Relaxed structures: TaNb2Si2

In TaNb2Si2, every Ta atom was replaced by Mo or W. Each began in the structure of TaNb2Si2, and the atoms and the lattice relaxed within its symmetry.

TaNb2Si2 (P4/mbm), relaxed in AM05 (VASP):
{"group": "P4/mbm", "cell": {"a": 6.69, "c": 3.471}, "sites": [["Nb", "4h", 0.1712, 0.6712, 0.5], ["Si", "4g", 0.1279, 0.3721, 0], ["Ta", "2a", 0, 0, 0]]}

TaNb2Si2 (P4/mbm), relaxed in SOGGA11 (VASP):
{"group": "P4/mbm", "cell": {"a": 6.75, "c": 3.521}, "sites": [["Nb", "4h", 0.1713, 0.6713, 0.5], ["Si", "4g", 0.1282, 0.3718, 0], ["Ta", "2a", 0, 0, 0]]}

TaNb2Si2 (P4/mbm), relaxed in r2SCAN+D3(BJ)-ATM (our DFT code):
{"group": "P4/mbm", "cell": {"a": 6.691, "c": 3.491}, "sites": [["Nb", "4h", 0.1718, 0.6718, 0.5], ["Si", "4g", 0.1275, 0.3725, 0], ["Ta", "2a", 0, 0, 0]]}

TaNb2Si2 (P4/mbm), relaxed in HSE06 (our DFT code):
{"group": "P4/mbm", "cell": {"a": 6.689, "c": 3.494}, "sites": [["Nb", "4h", 0.1719, 0.6719, 0.5], ["Si", "4g", 0.1278, 0.3721, 0], ["Ta", "2a", 0, 0, 0]]}

TaNb2Si2 (P4/mbm), relaxed in HISS (our DFT code):
{"group": "P4/mbm", "cell": {"a": 6.665, "c": 3.488}, "sites": [["Nb", "4h", 0.172, 0.672, 0.5], ["Si", "4g", 0.1276, 0.3724, 0], ["Ta", "2a", 0, 0, 0]]}

WNb2Si2 (P4/mbm), relaxed in AM05 (VASP):
{"group": "P4/mbm", "cell": {"a": 6.561, "c": 3.495}, "sites": [["Nb", "4h", 0.1699, 0.6699, 0.5], ["Si", "4g", 0.1303, 0.3697, 0], ["W", "2a", 0, 0, 0]]}

WNb2Si2 (P4/mbm), relaxed in SOGGA11 (VASP):
{"group": "P4/mbm", "cell": {"a": 6.605, "c": 3.546}, "sites": [["Nb", "4h", 0.1685, 0.6685, 0.5], ["Si", "4g", 0.1314, 0.3686, 0], ["W", "2a", 0, 0, 0]]}

WNb2Si2 (P4/mbm), relaxed in r2SCAN+D3(BJ)-ATM (our DFT code):
{"group": "P4/mbm", "cell": {"a": 6.566, "c": 3.512}, "sites": [["Nb", "4h", 0.1699, 0.6699, 0.5], ["Si", "4g", 0.1299, 0.3701, 0], ["W", "2a", 0, 0, 0]]}

WNb2Si2 (P4/mbm), relaxed in HISS (our DFT code):
{"group": "P4/mbm", "cell": {"a": 6.535, "c": 3.509}, "sites": [["Nb", "4h", 0.1695, 0.6695, 0.5], ["Si", "4g", 0.1303, 0.3697, 0], ["W", "2a", 0, 0, 0]]}

WNb2Si2 (P4/mbm), relaxed in LDA (SIESTA):
{"group": "P4/mbm", "cell": {"a": 6.537, "c": 3.474}, "sites": [["Nb", "4h", 0.17, 0.67, 0.5], ["Si", "4g", 0.1302, 0.3698, 0], ["W", "2a", 0, 0, 0]]}
